Relaxed structures: Ti2CoCu3Al2

The amount of In in Ti2CoCu3Al2 was varied, by putting it in place of one Al atom (5-fold site) in cells of 32 and 16 atoms. In each cell the atoms and the lattice relaxed.

Ti2CoCu3Al2 (Pm), relaxed in PBEsol:
{"group": "Pm", "cell": {"a": 5.636, "b": 3.231, "c": 5.807, "beta": 90.49}, "sites": [["Al", "1a", 0.6654, 0, 0.2457], ["Al", "1b", 0.3364, 0.5, 0.5054], ["Co", "1a", 0.1453, 0, 0.2461], ["Cu", "1a", 0.1044, 0, 0.7487], ["Cu", "1b", 0.8826, 0.5, 0.0032], ["Cu", "1b", 0.8836, 0.5, 0.4918], ["Ti", "1a", 0.6367, 0, 0.7509], ["Ti", "1b", 0.3457, 0.5, 0.0083]]}

Ti2CoCu3Al2 (Pm), relaxed in HSE06:
{"group": "Pm", "cell": {"a": 5.665, "b": 3.272, "c": 5.828, "beta": 91.02}, "sites": [["Al", "1a", 0.6653, 0, 0.2457], ["Al", "1b", 0.3357, 0.5, 0.5036], ["Co", "1a", 0.1569, 0, 0.2469], ["Cu", "1a", 0.1031, 0, 0.747], ["Cu", "1b", 0.8814, 0.5, 0.0059], ["Cu", "1b", 0.8818, 0.5, 0.4898], ["Ti", "1a", 0.6347, 0, 0.7495], ["Ti", "1b", 0.3411, 0.5, 0.0117]]}

In substituting for Al (5-fold site) in Ti2CoCu3Al2 (Pm), 12.5% In, relaxed in r2SCAN:
32
Lattice="-5.651 0 5.8318 5.7107 0 5.8875 -5.6809 6.5354 -0.0278" pbc="T T T"
Cu 0.569 0.028 1.433
Ti -2.075 3.24 1.463
Al -3.76 1.634 2.893
Cu -6.317 4.924 2.893
Al -3.756 4.948 2.871
Cu -0.702 1.634 3.027
Co -4.81 3.314 4.35
Al -1.888 3.324 4.409
Al -7.568 6.479 4.381
Al -1.817 6.479 4.426
Co 0.766 3.377 4.512
Co -4.915 6.427 4.484
Ti -3.693 1.634 5.733
Cu -6.321 1.634 5.769
Cu -0.651 1.634 5.8
Ti 1.976 1.634 5.824
Ti -9.384 4.897 5.773
Ti -3.703 4.906 5.801
Cu -6.32 4.876 5.859
Cu -0.639 4.927 5.886
Ti -7.655 6.515 7.238
Cu 0.646 0.016 7.348
Cu -5.082 3.239 7.265
Ti -1.974 3.288 7.266
Cu 0.646 3.251 7.348
Ti 3.635 0.027 7.35
Al -3.726 4.855 8.731
In -3.653 1.634 8.791
Cu -6.287 4.879 8.753
Cu -0.598 1.634 8.862
Co -4.78 6.489 10.21
Al -1.787 3.324 10.286

In substituting for Al (5-fold site) in Ti2CoCu3Al2 (Pm), 12.5% In, relaxed in PBEsol:
32
Lattice="-5.6251 0 5.7946 5.6851 0 5.8505 -5.6551 6.5238 -0.0279" pbc="T T T"
Cu 0.57 0.029 1.416
Ti -2.071 3.235 1.452
Al -3.745 4.937 2.849
Al -3.75 1.631 2.871
Cu -6.291 4.916 2.866
Cu -0.693 1.631 2.994
Co -4.795 3.309 4.333
Al -1.871 3.312 4.385
Al -7.526 6.474 4.357
Al -1.801 6.471 4.401
Co 0.758 3.363 4.485
Co -4.897 6.422 4.457
Cu -6.288 1.631 5.74
Ti -3.668 1.631 5.702
Ti -9.33 4.887 5.737
Cu -0.644 1.631 5.777
Ti 1.978 1.631 5.79
Cu -6.289 4.87 5.831
Ti -3.675 4.898 5.765
Cu -0.634 4.916 5.859
Cu -5.055 3.233 7.211
Ti -1.977 3.283 7.222
Ti -7.632 6.503 7.195
Cu 0.641 0.016 7.29
Ti 3.614 0.027 7.302
Cu 0.641 3.246 7.29
In -3.637 1.631 8.737
Al -3.715 4.849 8.671
Cu -6.261 4.87 8.689
Cu -0.597 1.631 8.793
Al -1.772 3.315 10.224
Co -4.765 6.476 10.155

In substituting for Al (5-fold site) in Ti2CoCu3Al2 (Pm), 12.5% In, relaxed in HSE06:
32
Lattice="-5.6532 0 5.8354 5.7473 0 5.9245 -5.7003 6.5495 -0.0446" pbc="T T T"
Cu 0.571 0.027 1.446
Ti -2.1 3.244 1.466
Al -3.777 1.637 2.9
Cu -6.346 4.931 2.894
Al -3.767 4.956 2.878
Cu -0.696 1.637 3.034
Co -4.765 3.314 4.356
Al -1.873 3.329 4.423
Al -7.573 6.495 4.378
Al -1.8 6.506 4.442
Co 0.822 3.415 4.532
Co -4.878 6.41 4.487
Ti -3.699 1.637 5.728
Ti -9.417 4.891 5.748
Cu -6.322 1.637 5.775
Cu -0.632 1.637 5.819
Ti 1.988 1.637 5.842
Ti -3.716 4.934 5.793
Cu -6.324 4.879 5.85
Cu -0.624 4.946 5.895
Ti -7.67 6.514 7.228
Cu -5.082 3.248 7.281
Ti -1.969 3.311 7.272
Cu 0.661 0.016 7.38
Ti 3.647 0.03 7.391
Cu 0.661 3.259 7.38
In -3.633 1.637 8.814
Cu -6.299 4.893 8.773
Al -3.72 4.868 8.758
Cu -0.594 1.637 8.878
Co -4.718 6.511 10.236
Al -1.753 3.318 10.322

In substituting for Al (5-fold site) in Ti2CoCu3Al2 (Pm), 25% In, relaxed in r2SCAN:
16
Lattice="0 -6.5654 0 5.7255 -3.2827 0.023 0.0249 3.2827 5.8824" pbc="T T T"
Cu 0.584 -3.262 1.439
Cu 0.584 -0.021 1.439
Ti 3.677 -6.632 1.45
Ti 3.677 -3.216 1.45
In 2.021 -4.924 2.949
Al 1.903 -1.641 2.915
Cu 5.067 -4.924 2.96
Cu 5.063 -1.641 3.024
Al 3.887 -3.273 4.474
Co 0.789 -3.182 4.496
Co 0.789 -0.101 4.496
Al 3.887 -0.009 4.474
Ti 2.008 -1.641 5.814
Ti 1.973 1.641 5.831
Cu 5.077 -4.924 5.897
Cu 5.068 -1.641 5.901

In substituting for Al (5-fold site) in Ti2CoCu3Al2 (Pm), 25% In, relaxed in PBEsol:
16
Lattice="0 -6.55 0 5.6973 -3.275 0.0233 0.0252 3.275 5.8457" pbc="T T T"
Cu 5.028 -8.188 0.023
Cu 5.022 -4.913 0.031
Ti 3.65 -6.617 1.442
Cu 0.583 -3.26 1.421
Ti 3.65 -3.208 1.442
Cu 0.583 -0.015 1.421
In 2.011 -4.913 2.933
Cu 5.039 -4.913 2.93
Al 1.886 -1.638 2.892
Cu 5.04 -1.638 2.994
Al 3.873 -3.265 4.449
Al 3.873 -0.01 4.449
Co 0.781 -3.177 4.472
Co 0.781 -0.098 4.472
Ti 2.008 -1.638 5.783
Ti 1.973 1.638 5.798

In substituting for Al (5-fold site) in Ti2CoCu3Al2 (Pm), 25% In, relaxed in HSE06:
16
Lattice="0 -6.5767 0 5.7347 -3.2884 0.027 0.0289 3.2884 5.9186" pbc="T T T"
Cu 5.036 -4.933 0.036
Ti 3.669 -6.677 1.455
Cu 0.583 -3.283 1.455
Ti 3.669 -3.188 1.455
Cu 0.583 -0.006 1.455
Al 1.886 -1.644 2.942
In 2.044 -4.933 2.971
Cu 5.051 -4.933 2.968
Cu 5.076 -1.644 3.062
Al 3.91 -3.285 4.507
Co 0.836 -3.168 4.533
Co 0.836 -0.121 4.533
Al 3.91 -0.004 4.507
Ti 2.009 -1.644 5.838
Ti 1.943 1.644 5.846
Cu 5.099 -4.933 5.922
